Relaxed structures: AgNiO2

Films of AgNiO2 with (100) faces were cut to different thicknesses. Each has the bulk's composition, and bare surfaces. Indices refer to the conventional cell of the ordered crystal (C2/m). The in-plane lattice was held at the bulk's, and all atoms relaxed.

AgNiO2 (C2/m), relaxed in r2SCAN:
{"group": "C2/m", "cell": {"a": 10.429, "b": 2.785, "c": 6.296, "beta": 95.7}, "sites": [["Ag", "4i", 0.1333, 0, 0.4412], ["Ni", "4i", 0.1256, 0.5, 0.941], ["O", "4i", 0.0759, 0, 0.7586], ["O", "4i", 0.1827, 0, 0.1236]]}

AgNiO2 (C2/m), relaxed in PBEsol:
{"group": "C2/m", "cell": {"a": 10.482, "b": 2.781, "c": 6.214, "beta": 96.77}, "sites": [["Ag", "4i", 0.1344, 0, 0.4394], ["Ni", "4i", 0.1238, 0.5, 0.9392], ["O", "4i", 0.0739, 0, 0.7533], ["O", "4i", 0.1822, 0, 0.1227]]}

The (100) surface of AgNiO2 (C2/m), 5.2 Å film, spin-polarized, relaxed in r2SCAN:
8
Lattice="2.7851 0 0 0 6.2958 0 0 0 16.661" pbc="T T F"
O 0 4.483 6.578
Ag 0 2.482 7.055
Ni 1.393 5.545 7.129
O 0 0.449 7.507
O 1.393 5.229 9.154
Ni 0 0.133 9.532
Ag 1.393 3.196 9.606
O 1.393 1.196 10.083

The (100) surface of AgNiO2 (C2/m), 5.2 Å film, spin-polarized, relaxed in PBEsol:
8
Lattice="2.7812 0 0 0 6.2139 0 0 0 16.661" pbc="T T F"
O 0 4.44 6.554
Ag 0 2.472 7.079
Ni 1.391 5.491 7.095
O 0 0.45 7.473
O 1.391 5.155 9.188
Ni 0 0.114 9.566
Ag 1.391 3.133 9.582
O 1.391 1.164 10.107

The (100) surface of AgNiO2 (C2/m), 10.4 Å film, spin-polarized, relaxed in r2SCAN:
16
Lattice="2.7851 0 0 0 6.2958 0 0 0 21.8628" pbc="T T F"
O 0 4.67 6.331
Ag 0 2.679 6.877
Ni 1.393 5.731 6.885
O 0 0.631 7.298
O 1.393 5.351 8.875
Ni 0 0.225 9.31
Ag 1.393 3.319 9.442
O 1.393 1.268 9.929
O 1.393 3.793 11.934
Ag 1.393 1.742 12.421
Ni 0 4.836 12.553
O 1.393 6.006 12.988
O 0 4.43 14.565
Ag 0 2.382 14.986
Ni 1.393 5.626 14.978
O 0 0.391 15.532

The (100) surface of AgNiO2 (C2/m), 10.4 Å film, spin-polarized, relaxed in PBEsol (doubtful):
16
Lattice="2.7812 0 0 0 6.2139 0 0 0 21.8628" pbc="T T F"
O 0 4.534 6.497
Ag 0 2.551 6.985
Ni 1.391 5.594 7.031
O 0 0.546 7.429
O 1.391 5.138 9.04
Ag 1.391 3.083 9.465
Ni 0 0.005 9.602
O 1.391 1.086 10.132
O 1.391 3.91 11.73
Ni 0 4.99 12.261
Ag 1.391 1.913 12.398
O 1.391 6.071 12.823
O 0 4.45 14.434
Ni 1.391 5.615 14.832
Ag 0 2.444 14.878
O 0 0.461 15.366

The (100) surface of AgNiO2 (C2/m), 15.6 Å film, spin-polarized, relaxed in r2SCAN:
24
Lattice="2.7851 0 0 0 6.2958 0 0 0 27.0647" pbc="T T F"
O 0 4.84 6.127
Ag 0 2.849 6.674
Ni 1.393 5.901 6.683
O 0 0.801 7.097
O 1.393 5.518 8.671
Ni 0 0.391 9.111
Ag 1.393 3.482 9.234
O 1.393 1.431 9.734
O 1.393 3.984 11.691
Ag 1.393 1.938 12.24
Ni 0 5.026 12.311
O 1.393 6.188 12.781
O 0 4.551 14.284
Ag 0 2.505 14.824
Ni 1.393 5.713 14.754
O 0 0.46 15.373
O 0 3.012 17.331
Ag 0 0.962 17.831
Ni 1.393 4.052 17.954
O 0 5.221 18.394
O 1.393 3.643 19.968
Ag 1.393 1.595 20.391
Ni 0 4.838 20.381
O 1.393 5.899 20.937

The (100) surface of AgNiO2 (C2/m), 15.6 Å film, spin-polarized, relaxed in PBEsol (doubtful):
24
Lattice="2.7812 0 0 0 6.2139 0 0 0 27.0647" pbc="T T F"
O 0 4.514 6.512
Ag 0 2.525 7.001
Ni 1.391 5.569 7.061
O 0 0.519 7.483
O 1.391 5.098 9.059
Ag 1.391 3.043 9.471
Ni 0 6.175 9.63
O 1.391 1.047 10.153
O 1.391 3.982 11.709
Ni 0 5.072 12.228
Ag 1.391 1.959 12.323
O 1.391 6.148 12.828
O 0 4.452 14.237
Ag 0 2.426 14.741
Ni 1.391 5.528 14.836
O 0 0.404 15.355
O 0 3.338 16.912
Ni 1.391 4.425 17.434
Ag 0 1.342 17.593
O 0 5.502 18.006
O 1.391 3.866 19.582
Ni 0 5.03 20.004
Ag 1.391 1.861 20.064
O 1.391 6.086 20.553
